Relaxed structures: Er2BiO2

In Er2BiO2, every O atom was replaced by C, N or S. Each began in the structure of Er2BiO2, and the atoms and the lattice relaxed within its symmetry.

Er2BiO2 (I4/mmm), spin-polarized, relaxed in LDA+U (our DFT code):
{"group": "I4/mmm", "cell": {"a": 3.773, "c": 13.069}, "sites": [["Bi", "2a", 0, 0, 0], ["Er", "4e", 0, 0, 0.3331], ["O", "4d", 0, 0.5, 0.25]]}

Er2BiN2 (I4/mmm), spin-polarized, unstable to distortion according to a learned potential, relaxed in LDA+U (our DFT code):
{"group": "I4/mmm", "cell": {"a": 4.079, "c": 10.838}, "sites": [["Bi", "2a", 0, 0, 0], ["Er", "4e", 0, 0, 0.327], ["N", "4d", 0, 0.5, 0.25]]}

Er2BiN2 (I4/mmm), spin-polarized, unstable to distortion according to a learned potential, relaxed in r2SCAN (our DFT code):
{"group": "I4/mmm", "cell": {"a": 4.135, "c": 11.384}, "sites": [["Bi", "2a", 0, 0, 0], ["Er", "4e", 0, 0, 0.3233], ["N", "4d", 0, 0.5, 0.25]]}

Er2BiS2 (I4/mmm), spin-polarized, unstable to distortion according to a learned potential, relaxed in r2SCAN (our DFT code) (doubtful):
{"group": "I4/mmm", "cell": {"a": 4.582, "c": 13.113}, "sites": [["Bi", "2a", 0, 0, 0], ["Er", "4e", 0, 0, 0.3525], ["S", "4d", 0, 0.5, 0.25]]}

Er2BiN2 (I4/mmm), held on the lattice of Er2BiO2, spin-polarized, relaxed in PBEsol (VASP) (doubtful):
{"group": "I4/mmm", "cell": {"a": 3.807, "c": 13.675}, "sites": [["Bi", "2a", 0, 0, 0], ["Er", "4e", 0, 0, 0.3259], ["N", "4d", 0, 0.5, 0.25]]}

Er2BiN2 (I4/mmm), held on the lattice of Er2BiO2, spin-polarized, relaxed in LDA+U (our DFT code):
{"group": "I4/mmm", "cell": {"a": 3.773, "c": 13.069}, "sites": [["Bi", "2a", 0, 0, 0], ["Er", "4e", 0, 0, 0.33], ["N", "4d", 0, 0.5, 0.25]]}

Er2BiN2 (I4/mmm), held on the lattice of Er2BiO2, spin-polarized, relaxed in r2SCAN (our DFT code):
{"group": "I4/mmm", "cell": {"a": 3.837, "c": 13.893}, "sites": [["Bi", "2a", 0, 0, 0], ["Er", "4e", 0, 0, 0.3241], ["N", "4d", 0, 0.5, 0.25]]}
